Relaxed structures: InGaSe2

Sheets with different numbers of (0001) layers were taken from layered InGaSe2, stacked as in the bulk. Each sheet stands free in vacuum, and its atoms and in-plane lattice relaxed.

A sheet of InGaSe2 (P-3m1), 1 layer, relaxed in PBE+D3(BJ) (VASP):
4
Lattice="3.8918 0 0 -1.9459 3.3704 0 0 0 18.1185" pbc="T T F"
Se 1.946 1.123 6.493
Ga 0 2.247 7.632
In 0 2.247 10.257
Se 1.946 1.123 11.625

A sheet of InGaSe2 (P-3m1), 2 layers, relaxed in PBE+D3(BJ) (VASP):
8
Lattice="3.8933 0 0 -1.9466 3.3717 0 0 0 26.2789" pbc="T T F"
Se 1.947 1.124 6.49
Ga 0 2.248 7.627
In 0 2.248 10.251
Se 1.947 1.124 11.615
Se 0 2.248 14.664
In 1.947 1.124 16.028
Ga 1.947 1.124 18.652
Se 0 2.248 19.789

A sheet of InGaSe2 (P-3m1), 3 layers, relaxed in PBE+D3(BJ) (VASP):
12
Lattice="3.8936 0 0 -1.9468 3.372 0 0 0 34.5227" pbc="T T F"
Se 1.947 1.124 6.489
Ga 0 2.248 7.626
In 0 2.248 10.251
Se 1.947 1.124 11.615
Se 0 2.248 14.664
In 1.947 1.124 16.027
Ga 1.947 1.124 18.651
Se 0 2.248 19.783
Se 1.947 1.124 22.904
Ga 0 2.248 24.038
In 0 2.248 26.663
Se 1.947 1.124 28.029
